Relaxed structures: VOCl

Sheets with different numbers of (001) layers were taken from layered VOCl, stacked as in the bulk. Each sheet stands free in vacuum, and its atoms and in-plane lattice relaxed.

A sheet of VOCl (Pmmn), 2 layers, spin-polarized, relaxed in r2SCAN+D3(BJ) (VASP):
12
Lattice="3.3175 0 0 0 3.7479 0 0 0 25.9145" pbc="T T F"
Cl 1.659 1.874 6.373
V 0 1.874 8.067
O 0 0 8.646
O 1.659 1.874 9.338
V 1.659 0 9.917
Cl 0 0 11.607
Cl 1.659 1.874 14.307
V 0 1.874 15.998
O 0 0 16.576
O 1.659 1.874 17.269
V 1.659 0 17.848
Cl 0 0 19.542
